Relaxed structures: Sc2GaAlN4

Biaxial strain was applied to Sc2GaAlN4 in the (001) plane. Positive strain is tensile. The atoms and the rest of the lattice relaxed, so that the only stress is the imposed one.

Sc2GaAlN4 (I-4), +0.8% biaxial strain in the (001) plane, relaxed in r2SCAN (VASP):
{"group": "I-4", "cell": {"a": 4.736, "c": 9.043}, "sites": [["Al", "2a", 0, 0, 0], ["Ga", "2c", 0, 0.5, 0.25], ["N", "8g", 0.2214, 0.2435, 0.1218], ["Sc", "2b", 0, 0, 0.5], ["Sc", "2d", 0, 0.5, 0.75]]}

Sc2GaAlN4 (I-4), +0.8% biaxial strain in the (001) plane, relaxed in PBEsol (Quantum ESPRESSO):
{"group": "I-4", "cell": {"a": 4.716, "c": 9.014}, "sites": [["Al", "2a", 0, 0, 0], ["Ga", "2c", 0, 0.5, 0.25], ["N", "8g", 0.2244, 0.2442, 0.1221], ["Sc", "2b", 0, 0, 0.5], ["Sc", "2d", 0, 0.5, 0.75]]}

Sc2GaAlN4 (I-4), +1.6% biaxial strain in the (001) plane, relaxed in r2SCAN (VASP):
{"group": "I-4", "cell": {"a": 4.774, "c": 8.918}, "sites": [["Al", "2a", 0, 0, 0], ["Ga", "2c", 0, 0.5, 0.25], ["N", "8g", 0.2214, 0.2435, 0.1218], ["Sc", "2b", 0, 0, 0.5], ["Sc", "2d", 0, 0.5, 0.75]]}

Sc2GaAlN4 (I-4), +1.6% biaxial strain in the (001) plane, relaxed in PBEsol (Quantum ESPRESSO):
{"group": "I-4", "cell": {"a": 4.753, "c": 8.886}, "sites": [["Al", "2a", 0, 0, 0], ["Ga", "2c", 0, 0.5, 0.25], ["N", "8g", 0.2244, 0.2443, 0.1221], ["Sc", "2b", 0, 0, 0.5], ["Sc", "2d", 0, 0.5, 0.75]]}

Sc2GaAlN4 (I-4), +2.4% biaxial strain in the (001) plane, relaxed in r2SCAN (VASP):
{"group": "I-4", "cell": {"a": 4.812, "c": 8.786}, "sites": [["Al", "2a", 0, 0, 0], ["Ga", "2c", 0, 0.5, 0.25], ["N", "8g", 0.2214, 0.2435, 0.1217], ["Sc", "2b", 0, 0, 0.5], ["Sc", "2d", 0, 0.5, 0.75]]}

Sc2GaAlN4 (I-4), +2.4% biaxial strain in the (001) plane, relaxed in PBEsol (Quantum ESPRESSO):
{"group": "I-4", "cell": {"a": 4.791, "c": 8.751}, "sites": [["Al", "2a", 0, 0, 0], ["Ga", "2c", 0, 0.5, 0.25], ["N", "8g", 0.2244, 0.2443, 0.122], ["Sc", "2b", 0, 0, 0.5], ["Sc", "2d", 0, 0.5, 0.75]]}

Sc2GaAlN4 (I-4), +2.4% biaxial strain in the (001) plane, other dimensions held, relaxed in r2SCAN (VASP):
{"group": "I-4", "cell": {"a": 4.812, "c": 9.163}, "sites": [["Al", "2a", 0, 0, 0], ["Ga", "2c", 0, 0.5, 0.25], ["N", "8g", 0.2221, 0.2433, 0.1217], ["Sc", "2b", 0, 0, 0.5], ["Sc", "2d", 0, 0.5, 0.75]]}

Sc2GaAlN4 (I-4), +2.4% biaxial strain in the (001) plane, other dimensions held, relaxed in PBEsol (Quantum ESPRESSO):
{"group": "I-4", "cell": {"a": 4.791, "c": 9.134}, "sites": [["Al", "2a", 0, 0, 0], ["Ga", "2c", 0, 0.5, 0.25], ["N", "8g", 0.2252, 0.2441, 0.1221], ["Sc", "2b", 0, 0, 0.5], ["Sc", "2d", 0, 0.5, 0.75]]}
